Relaxed structures: W2C

Biaxial strain was applied to W2C in the (001) plane. Positive strain is tensile. The atoms and the rest of the lattice relaxed, so that the only stress is the imposed one.

W2C (Pbcn), -0.8% biaxial strain in the (001) plane, relaxed in PBE (VASP):
{"group": "Pbcn", "cell": {"a": 4.712, "b": 6.053, "c": 5.266}, "sites": [["C", "4c", 0, 0.3783, 0.25], ["W", "8d", 0.2436, 0.1227, 0.0805]]}

W2C (Pbcn), -1.6% biaxial strain in the (001) plane, relaxed in PBE (VASP):
{"group": "Pbcn", "cell": {"a": 4.674, "b": 6.005, "c": 5.303}, "sites": [["C", "4c", 0, 0.3784, 0.25], ["W", "8d", 0.2428, 0.1222, 0.0798]]}

W2C (Pbcn), -2.4% biaxial strain in the (001) plane, relaxed in PBE (VASP):
{"group": "Pbcn", "cell": {"a": 4.636, "b": 5.956, "c": 5.342}, "sites": [["C", "4c", 0, 0.3785, 0.25], ["W", "8d", 0.2421, 0.1218, 0.0791]]}

W2C (Pbcn), -2.4% biaxial strain in the (001) plane, relaxed in r2SCAN (VASP):
{"group": "Pbcn", "cell": {"a": 4.59, "b": 5.929, "c": 5.321}, "sites": [["C", "4c", 0, 0.379, 0.25], ["W", "8d", 0.2403, 0.1207, 0.0787]]}

W2C (Pbcn), -2.4% biaxial strain in the (001) plane, other dimensions held, relaxed in PBE (VASP):
{"group": "Pbcn", "cell": {"a": 4.636, "b": 5.956, "c": 5.23}, "sites": [["C", "4c", 0, 0.3788, 0.25], ["W", "8d", 0.242, 0.1223, 0.0798]]}
